Crystal record: Mg3Ir2RhSi3 (P-62m)

This crystal was modelled from Mg3Ir2RhGa3 (P-62m) by replacing Ga by Si.

How was it computed?
The DFT code relaxed the cell in r2SCAN, with the DFT code's soft PAW datasets, plane waves to 500 eV, Gaussian smearing of 0.1 eV. A copy was also relaxed with PBEsol.

Computing times, on virtual CPUs of a shared AMD EPYC server
Method | k-points | One run
r2SCAN | 5×5×10 | 32 s on 1 CPU
PBEsol | 5×5×10 | 24 s on 1 CPU
r2SCAN+SOC | 5×5×10 | 71 s on 1 CPU
HSE06 | 5×5×10 | 71 s on 4 CPUs
HSE12s+SOC | 5×5×10 | 3.3 min on 16 CPUs
One run is the wall time to compute the 9-atom cell from scratch, at fixed geometry with those k-points, plus any analysis of its bands, orbitals and charges, which differs between methods.

The resistivity is only the part that phonons cause in a perfect, ordered crystal, by the Boltzmann equation with harmonic phonons and no thermal expansion. In tests, half of 74 compounds measured 1.1 to 2 times r2SCAN's value, or 1.2 to 2.1 times PBEsol's, in part from their defects. A quarter measured more, carbides often several times as much, and a few about a third less than was computed. Spin-orbit coupling is left out, and can matter with Ir: in tests with Ta, W, Re, Ir and Pt, leaving it out put the resistivity 4 to 36% low. The mean over directions is the inverse of the mean conductivity, and is near a polycrystal's value.

Where are the atoms?
The crystal is hexagonal (P-62m). Its primitive cell in JSON:
{"lattice_angstrom": [[7.0207, 0.0, 0.0], [-3.5104, 6.0801, 0.0], [0.0, 0.0, 3.0975]], "species": ["Mg", "Mg", "Mg", "Si", "Si", "Si", "Rh", "Ir", "Ir"], "fractional": [[0.0, 0.623, 0.0], [0.623, 0.0, 0.0], [0.377, 0.377, 0.0], [0.0, 0.2883, 0.5], [0.2883, 0.0, 0.5], [0.7117, 0.7117, 0.5], [0.0, 0.0, 0.0], [0.6667, 0.3333, 0.5], [0.3333, 0.6667, 0.5]]}

What does the calculation predict?
Property | r2SCAN | PBEsol
Formation energy (eV/atom) | −0.534 | −0.530
Volume per atom (Å³) | 14.69 | 14.55
Resistivity from phonons at 300 K (mean over directions), in μΩ cm | n/a | 34.1
Bulk modulus (GPa) | n/a | 150

It has no band gap in r2SCAN. It has none in HSE06 or HSE12s+SOC either.

What is known of its stability?
At 0 K, r2SCAN finds no imaginary vibration in a supercell of 144 atoms.